Relaxed structures: Sr2HfZrO6

In Sr2HfZrO6, every Hf atom was replaced by Ti, Ru or Sn. Each began in the structure of Sr2HfZrO6, and the atoms and the lattice relaxed within its symmetry.

Sr2HfZrO6 (Pmna), relaxed in vdW-DF2 (SIESTA):
{"group": "Pmna", "cell": {"a": 5.934, "b": 8.351, "c": 5.95}, "sites": [["Hf", "2b", 0, 0, 0.5], ["O", "4g", 0.25, 0.0408, 0.25], ["O", "4g", 0.25, 0.4567, 0.25], ["O", "4h", 0, 0.2482, 0.5772], ["Sr", "4h", 0, 0.2485, 0.0094], ["Zr", "2c", 0, 0.5, 0.5]]}

Sr2ZrTiO6 (Pmna), unstable to distortion according to a learned potential, relaxed in vdW-DF2 (SIESTA):
{"group": "Pmna", "cell": {"a": 5.824, "b": 8.173, "c": 5.849}, "sites": [["O", "4g", 0.25, 0.0283, 0.25], ["O", "4g", 0.25, 0.4587, 0.25], ["O", "4h", 0, 0.2384, 0.562], ["Sr", "4h", 0, 0.2357, 0.0058], ["Ti", "2b", 0, 0, 0.5], ["Zr", "2c", 0, 0.5, 0.5]]}

Sr2ZrRuO6 (Pmna), spin-polarized, relaxed in vdW-DF2 (SIESTA):
{"group": "Pmna", "cell": {"a": 5.832, "b": 8.245, "c": 5.889}, "sites": [["O", "4g", 0.25, 0.0401, 0.25], ["O", "4g", 0.25, 0.4558, 0.25], ["O", "4h", 0, 0.2446, 0.5739], ["Ru", "2b", 0, 0, 0.5], ["Sr", "4h", 0, 0.2395, 0.0081], ["Zr", "2c", 0, 0.5, 0.5]]}

Sr2ZrSnO6 (Pmna), relaxed in vdW-DF2 (SIESTA):
{"group": "Pmna", "cell": {"a": 5.949, "b": 8.367, "c": 5.981}, "sites": [["O", "4g", 0.25, 0.054, 0.25], ["O", "4g", 0.25, 0.4586, 0.25], ["O", "4h", 0, 0.2499, 0.5824], ["Sn", "2b", 0, 0, 0.5], ["Sr", "4h", 0, 0.25, 0.0114], ["Zr", "2c", 0, 0.5, 0.5]]}

Sr2ZrTiO6 (Pmna), held on the lattice of Sr2HfZrO6, relaxed in PBE (Quantum ESPRESSO):
{"group": "Pmna", "cell": {"a": 5.844, "b": 8.206, "c": 5.85}, "sites": [["O", "4g", 0.25, 0.0269, 0.25], ["O", "4g", 0.25, 0.4619, 0.25], ["O", "4h", 0, 0.2373, 0.5572], ["Sr", "4h", 0, 0.234, 0.0072], ["Ti", "2b", 0, 0, 0.5], ["Zr", "2c", 0, 0.5, 0.5]]}

Sr2ZrTiO6 (Pmna), held on the lattice of Sr2HfZrO6, relaxed in vdW-DF2 (SIESTA):
{"group": "Pmna", "cell": {"a": 5.935, "b": 8.351, "c": 5.95}, "sites": [["O", "4g", 0.25, 0.0268, 0.25], ["O", "4g", 0.25, 0.4634, 0.25], ["O", "4h", 0, 0.2378, 0.5566], ["Sr", "4h", 0, 0.2349, 0.0061], ["Ti", "2b", 0, 0, 0.5], ["Zr", "2c", 0, 0.5, 0.5]]}
